Monoclinic PdAu3Cu2Sn8 from first principles

PdAu3Cu2Sn8 was modelled from Pd2CuSn4 (R-3m) by replacing 75% of the Pd by Au in an ordered pattern.

The geometry is from r2SCAN (our DFT code, 500 eV cutoff) under symmetry constraints. Values from PBEsol (our DFT code) and the machine-learned potential PET-MAD-S 1.6 follow a separate relaxation.

Computing times, on virtual CPUs of a shared AMD EPYC server
Method | k-points | One run
r2SCAN (our DFT code) | 8×5×4 | 2.6 min on 4 CPUs
r2SCAN (VASP) | 8×5×4 | not given
PBEsol (our DFT code) | 8×5×4 | 5 min on 1 CPU
r2SCAN+D3(BJ)-ATM (our DFT code) | 8×5×4 | 2.6 min on 2 CPUs
HSE12s (our DFT code) | 8×5×4 | 2 min on 16 CPUs
HSE06 (our DFT code) | 8×5×4 | 1.8 min on 16 CPUs
PET-MAD-S 1.6 | n/a | 1.3 s on 1 CPU
One run is the wall time to compute the 14-atom cell from scratch, at fixed geometry with those k-points, plus any analysis of its bands, orbitals and charges, which differs between methods.

The density of states is a broadened average over interpolated bands, and can be 20% or more from the value at the Fermi level itself.

Property | Method and value
Formation energy (eV/atom) | r2SCAN gives −0.105, PBEsol gives −0.194, PET-MAD-S 1.6 gives −0.108
Volume per atom (Å³) | r2SCAN gives 22.21, PBEsol gives 21.81, PET-MAD-S 1.6 gives 22.22
Bulk modulus (GPa) | PET-MAD-S 1.6 gives 80
Density of states within 0.4 eV of E_F (states/eV per atom) | r2SCAN gives 0.36, PBEsol gives 0.38

It has no band gap in r2SCAN. It has none in HSE12s or HSE06 either.

At 0 K, PET-MAD-S 1.6 finds no imaginary vibration at the zone centre.

The crystal is monoclinic (Pm). Its primitive cell in extended XYZ format, in Å:
14
Lattice="0 0 -4.4302 -2.0029 7.3916 0 9.4938 -0.0018 0" pbc="T T T"
Cu 0.018 0.012 0
Cu -0.985 3.675 -2.215
Au 4.997 6.699 0
Au 5.977 3.01 -2.215
Au 2.517 0.684 0
Pd 1.527 4.409 -2.215
Sn 2.11 5.82 0
Sn 3.108 2.244 -2.215
Sn 5.308 1.48 0
Sn 4.253 5.195 -2.215
Sn 8.096 0.929 -2.215
Sn 7.06 4.618 0
Sn -0.526 6.405 -2.215
Sn 0.483 2.856 0